Relaxed structures: Sc4CoCu3

In Sc4CoCu3, every Co atom was replaced by Rh or Ir. Each began in the structure of Sc4CoCu3, and the atoms and the lattice relaxed within its symmetry.

Sc4CoCu3 (P4/mmm), spin-polarized, relaxed in r2SCAN (our DFT code):
{"group": "P4/mmm", "cell": {"a": 3.215, "c": 12.878}, "sites": [["Co", "1c", 0.5, 0.5, 0], ["Cu", "1d", 0.5, 0.5, 0.5], ["Cu", "2h", 0.5, 0.5, 0.2467], ["Sc", "2g", 0, 0, 0.1183], ["Sc", "2g", 0, 0, 0.3737]]}

Sc4CoCu3 (P4/mmm), spin-polarized, relaxed in vdW-DF2 (VASP):
{"group": "P4/mmm", "cell": {"a": 3.263, "c": 13.277}, "sites": [["Co", "1c", 0.5, 0.5, 0], ["Cu", "1d", 0.5, 0.5, 0.5], ["Cu", "2h", 0.5, 0.5, 0.2468], ["Sc", "2g", 0, 0, 0.1163], ["Sc", "2g", 0, 0, 0.3731]]}

Sc4CoCu3 (P4/mmm), spin-polarized, relaxed in AM05 (VASP):
{"group": "P4/mmm", "cell": {"a": 3.165, "c": 12.884}, "sites": [["Co", "1c", 0.5, 0.5, 0], ["Cu", "1d", 0.5, 0.5, 0.5], ["Cu", "2h", 0.5, 0.5, 0.2457], ["Sc", "2g", 0, 0, 0.1165], ["Sc", "2g", 0, 0, 0.373]]}

Sc4CoCu3 (P4/mmm), spin-polarized, relaxed in r2SCAN+rVV10 (our DFT code):
{"group": "P4/mmm", "cell": {"a": 3.204, "c": 12.826}, "sites": [["Co", "1c", 0.5, 0.5, 0], ["Cu", "1d", 0.5, 0.5, 0.5], ["Cu", "2h", 0.5, 0.5, 0.2467], ["Sc", "2g", 0, 0, 0.1184], ["Sc", "2g", 0, 0, 0.3737]]}

Sc4CoCu3 (P4/mmm), spin-polarized, relaxed in HSE06 (our DFT code):
{"group": "P4/mmm", "cell": {"a": 3.248, "c": 13.049}, "sites": [["Co", "1c", 0.5, 0.5, 0], ["Cu", "1d", 0.5, 0.5, 0.5], ["Cu", "2h", 0.5, 0.5, 0.2471], ["Sc", "2g", 0, 0, 0.1185], ["Sc", "2g", 0, 0, 0.375]]}

Sc4CoCu3 (P4/mmm), spin-polarized, relaxed in vdW-DF-cx (SIESTA):
{"group": "P4/mmm", "cell": {"a": 3.156, "c": 12.84}, "sites": [["Co", "1c", 0.5, 0.5, 0], ["Cu", "1d", 0.5, 0.5, 0.5], ["Cu", "2h", 0.5, 0.5, 0.2467], ["Sc", "2g", 0, 0, 0.1174], ["Sc", "2g", 0, 0, 0.3733]]}

Sc4RhCu3 (P4/mmm), relaxed in PBEsol (our DFT code):
{"group": "P4/mmm", "cell": {"a": 3.202, "c": 12.835}, "sites": [["Cu", "1d", 0.5, 0.5, 0.5], ["Cu", "2h", 0.5, 0.5, 0.2499], ["Rh", "1c", 0.5, 0.5, 0], ["Sc", "2g", 0, 0, 0.1237], ["Sc", "2g", 0, 0, 0.3743]]}

Sc4RhCu3 (P4/mmm), relaxed in HSE06 (our DFT code):
{"group": "P4/mmm", "cell": {"a": 3.228, "c": 13.195}, "sites": [["Cu", "1d", 0.5, 0.5, 0.5], ["Cu", "2h", 0.5, 0.5, 0.2493], ["Rh", "1c", 0.5, 0.5, 0], ["Sc", "2g", 0, 0, 0.1216], ["Sc", "2g", 0, 0, 0.375]]}

Sc4IrCu3 (P4/mmm), relaxed in PBEsol (our DFT code):
{"group": "P4/mmm", "cell": {"a": 3.184, "c": 12.972}, "sites": [["Cu", "1d", 0.5, 0.5, 0.5], ["Cu", "2h", 0.5, 0.5, 0.251], ["Ir", "1c", 0.5, 0.5, 0], ["Sc", "2g", 0, 0, 0.1245], ["Sc", "2g", 0, 0, 0.3749]]}

Sc4IrCu3 (P4/mmm), relaxed in vdW-DF2 (VASP):
{"group": "P4/mmm", "cell": {"a": 3.302, "c": 13.333}, "sites": [["Cu", "1d", 0.5, 0.5, 0.5], ["Cu", "2h", 0.5, 0.5, 0.2519], ["Ir", "1c", 0.5, 0.5, 0], ["Sc", "2g", 0, 0, 0.1232], ["Sc", "2g", 0, 0, 0.3744]]}

Sc4IrCu3 (P4/mmm), relaxed in AM05 (VASP):
{"group": "P4/mmm", "cell": {"a": 3.19, "c": 12.996}, "sites": [["Cu", "1d", 0.5, 0.5, 0.5], ["Cu", "2h", 0.5, 0.5, 0.2505], ["Ir", "1c", 0.5, 0.5, 0], ["Sc", "2g", 0, 0, 0.1239], ["Sc", "2g", 0, 0, 0.3747]]}

Sc4IrCu3 (P4/mmm), relaxed in r2SCAN+rVV10 (our DFT code):
{"group": "P4/mmm", "cell": {"a": 3.204, "c": 12.991}, "sites": [["Cu", "1d", 0.5, 0.5, 0.5], ["Cu", "2h", 0.5, 0.5, 0.2508], ["Ir", "1c", 0.5, 0.5, 0], ["Sc", "2g", 0, 0, 0.1246], ["Sc", "2g", 0, 0, 0.3749]]}

Sc4IrCu3 (P4/mmm), relaxed in HSE06 (our DFT code):
{"group": "P4/mmm", "cell": {"a": 3.2, "c": 13.397}, "sites": [["Cu", "1d", 0.5, 0.5, 0.5], ["Cu", "2h", 0.5, 0.5, 0.2497], ["Ir", "1c", 0.5, 0.5, 0], ["Sc", "2g", 0, 0, 0.1219], ["Sc", "2g", 0, 0, 0.3744]]}

Sc4IrCu3 (P4/mmm), relaxed in vdW-DF-cx (SIESTA):
{"group": "P4/mmm", "cell": {"a": 3.184, "c": 12.937}, "sites": [["Cu", "1d", 0.5, 0.5, 0.5], ["Cu", "2h", 0.5, 0.5, 0.2512], ["Ir", "1c", 0.5, 0.5, 0], ["Sc", "2g", 0, 0, 0.1251], ["Sc", "2g", 0, 0, 0.375]]}
